Relaxed structures: WMoRu6

Biaxial strain was applied to WMoRu6 in the (11-20) plane. Positive strain is tensile. The atoms and the rest of the lattice relaxed, so that the only stress is the imposed one.

WMoRu6 (P-6m2), -1.5% biaxial strain in the (11-20) plane, relaxed in PBE:
{"group": "Amm2", "cell": {"a": 4.295, "b": 5.563, "c": 9.381}, "sites": [["Mo", "2b", 0.5, 0, 0.3343], ["Ru", "2a", 0, 0, 0.1663], ["Ru", "2b", 0.5, 0, 0.8343], ["Ru", "4d", 0, 0.2499, 0.4154], ["Ru", "4e", 0.5, 0.2489, 0.0843], ["W", "2a", 0, 0, 0.6656]]}

WMoRu6 (P-6m2), -3% biaxial strain in the (11-20) plane, relaxed in PBE:
{"group": "Amm2", "cell": {"a": 4.23, "b": 5.648, "c": 9.238}, "sites": [["Mo", "2b", 0.5, 0, 0.3361], ["Ru", "2a", 0, 0, 0.1655], ["Ru", "2b", 0.5, 0, 0.8352], ["Ru", "4d", 0, 0.2495, 0.9138], ["Ru", "4e", 0.5, 0.2482, 0.0859], ["W", "2a", 0, 0, 0.6637]]}

WMoRu6 (P-6m2), -4.5% biaxial strain in the (11-20) plane, relaxed in PBE:
{"group": "Amm2", "cell": {"a": 4.164, "b": 5.757, "c": 9.095}, "sites": [["Mo", "2b", 0.5, 0, 0.3383], ["Ru", "2a", 0, 0, 0.1648], ["Ru", "2b", 0.5, 0, 0.836], ["Ru", "4d", 0, 0.2485, 0.9123], ["Ru", "4e", 0.5, 0.247, 0.0874], ["W", "2a", 0, 0, 0.6615]]}

WMoRu6 (P-6m2), -4.5% biaxial strain in the (11-20) plane, other dimensions held, relaxed in PBE:
{"group": "Amm2", "cell": {"a": 4.164, "b": 5.499, "c": 9.095}, "sites": [["Mo", "2b", 0.5, 0, 0.3358], ["Ru", "2a", 0, 0, 0.1655], ["Ru", "2b", 0.5, 0, 0.8353], ["Ru", "4d", 0, 0.2495, 0.9142], ["Ru", "4e", 0.5, 0.2481, 0.0854], ["W", "2a", 0, 0, 0.6641]]}
